Relaxed structures: PtSi

The outermost plane of Pt on both faces of a (101) film of PtSi was replaced by Co, Ni or Pd. The film has 16 atoms in its cell. They relaxed, at the in-plane lattice that an earlier step gave it.

A (101) film of PtSi, about 8 Å thick, relaxed in PBEsol:
16
Lattice="6.2516 0 0 -0.8509 6.1934 0 0 0 20.4508" pbc="T T F"
Pt 0.108 3.621 6.646
Si 1.91 5.12 6.818
Si 1.906 2.53 7.714
Pt 3.745 4.015 7.844
Pt 1.873 0.29 8.561
Si -0.255 4.409 8.791
Si 2.235 4.664 9.626
Pt 0.967 2.622 9.943
Pt 4.463 5.024 10.508
Si 0.913 0.366 10.825
Si 0.149 4.058 11.659
Pt 2.03 5.605 11.89
Pt 0.064 1.773 12.607
Si 4.244 5.942 12.737
Si 1.409 0.106 13.633
Pt 5.57 4.309 13.805

A (101) film of PtSi, about 8 Å thick, relaxed in r2SCAN:
16
Lattice="6.2516 0 0 -0.8509 6.1934 0 0 0 20.4508" pbc="T T F"
Pt 0.115 3.621 6.616
Si 1.917 5.12 6.79
Si 1.893 2.535 7.711
Pt 3.73 4.015 7.849
Pt 1.873 0.287 8.54
Si -0.249 4.406 8.774
Si 2.227 4.673 9.627
Pt 0.963 2.628 9.946
Pt 4.47 5.022 10.504
Si 0.923 0.359 10.824
Si 0.145 4.063 11.677
Pt 2.027 5.604 11.911
Pt 0.067 1.758 12.602
Si 4.251 5.93 12.74
Si 1.409 0.112 13.661
Pt 5.569 4.317 13.835

A (101) film of PtSi, about 8 Å thick, with Co for the outermost Pt, relaxed in PBEsol:
16
Lattice="6.2516 0 0 -0.8509 6.1934 0 0 0 20.1595" pbc="T T F"
Co 0.073 3.621 6.607
Si 1.727 5.032 6.777
Si 1.807 2.597 7.563
Pt 3.721 4.06 7.664
Pt 1.865 0.367 8.418
Si -0.232 4.4 8.605
Si 2.262 4.734 9.485
Pt 1.009 2.683 9.849
Pt 4.518 5.074 10.31
Si 0.978 0.402 10.675
Si 0.137 4.079 11.555
Pt 2.107 5.607 11.741
Pt 0.112 1.756 12.496
Si 4.324 5.854 12.596
Si 0.496 6.105 13.382
Co 5.575 4.275 13.552

A (101) film of PtSi, about 8 Å thick, with Co for the outermost Pt, relaxed in r2SCAN:
16
Lattice="6.2516 0 0 -0.8509 6.1934 0 0 0 20.1595" pbc="T T F"
Co 0.084 3.621 6.57
Si 1.721 5.041 6.764
Si 1.791 2.608 7.577
Pt 3.71 4.068 7.652
Pt 1.861 0.369 8.41
Si -0.22 4.39 8.58
Si 2.254 4.735 9.482
Pt 1 2.689 9.871
Pt 4.525 5.066 10.288
Si 0.981 0.394 10.677
Si 0.125 4.089 11.579
Pt 2.11 5.604 11.75
Pt 0.121 1.745 12.507
Si 4.338 5.839 12.583
Si 0.505 6.101 13.395
Co 5.573 4.286 13.589

A (101) film of PtSi, about 8 Å thick, with Ni for the outermost Pt, relaxed in PBEsol:
16
Lattice="6.2516 0 0 -0.8509 6.1934 0 0 0 20.1595" pbc="T T F"
Si 1.75 4.799 6.83
Ni 0.14 3.282 7.03
Si 2.21 2.443 7.417
Pt 3.839 4.056 7.77
Pt 1.947 0.285 8.366
Si -0.291 4.542 8.769
Si 2.346 4.75 9.536
Pt 1.066 2.663 9.591
Si 0.983 0.487 10.624
Pt 4.49 5.128 10.568
Si 0.285 4.04 11.391
Pt 2.015 5.677 11.794
Pt 0.092 1.871 12.39
Si 4.967 0.038 12.743
Ni 5.23 4.295 13.13
Si 0.261 6.096 13.33

A (101) film of PtSi, about 8 Å thick, with Ni for the outermost Pt, relaxed in r2SCAN:
16
Lattice="6.2516 0 0 -0.8509 6.1934 0 0 0 20.1595" pbc="T T F"
Si 1.744 4.789 6.817
Ni 0.141 3.278 7.013
Si 2.206 2.451 7.404
Pt 3.827 4.063 7.776
Pt 1.948 0.285 8.343
Si -0.282 4.532 8.764
Si 2.332 4.765 9.543
Pt 1.077 2.666 9.6
Si 1 0.476 10.617
Pt 4.492 5.14 10.559
Si 0.274 4.047 11.395
Pt 2.014 5.679 11.816
Pt 0.101 1.861 12.384
Si 4.976 0.036 12.756
Ni 5.225 4.295 13.147
Si 0.253 6.09 13.343

A (101) film of PtSi, about 8 Å thick, with Pd for the outermost Pt, relaxed in PBEsol:
16
Lattice="6.2516 0 0 -0.8509 6.1934 0 0 0 20.1595" pbc="T T F"
Pd 0.086 3.573 6.47
Si 1.896 5.076 6.675
Si 1.931 2.549 7.576
Pt 3.751 4.048 7.738
Pt 1.871 0.29 8.386
Si -0.249 4.403 8.632
Si 2.232 4.691 9.499
Pt 0.979 2.633 9.787
Pt 4.472 5.038 10.372
Si 0.94 0.366 10.66
Si 0.141 4.062 11.528
Pt 2.03 5.603 11.773
Pt 0.097 1.783 12.421
Si 4.26 5.97 12.584
Si 1.367 0.086 13.485
Pd 5.525 4.281 13.69

A (101) film of PtSi, about 8 Å thick, with Pd for the outermost Pt, relaxed in r2SCAN:
16
Lattice="6.2516 0 0 -0.8509 6.1934 0 0 0 20.1595" pbc="T T F"
Pd 0.087 3.57 6.434
Si 1.904 5.073 6.647
Si 1.918 2.556 7.57
Pt 3.741 4.048 7.741
Pt 1.872 0.286 8.367
Si -0.242 4.4 8.616
Si 2.227 4.7 9.499
Pt 0.979 2.64 9.79
Pt 4.479 5.039 10.37
Si 0.95 0.362 10.661
Si 0.138 4.068 11.543
Pt 2.026 5.604 11.793
Pt 0.098 1.773 12.418
Si 4.269 5.958 12.589
Si 1.363 0.093 13.512
Pd 5.523 4.282 13.725
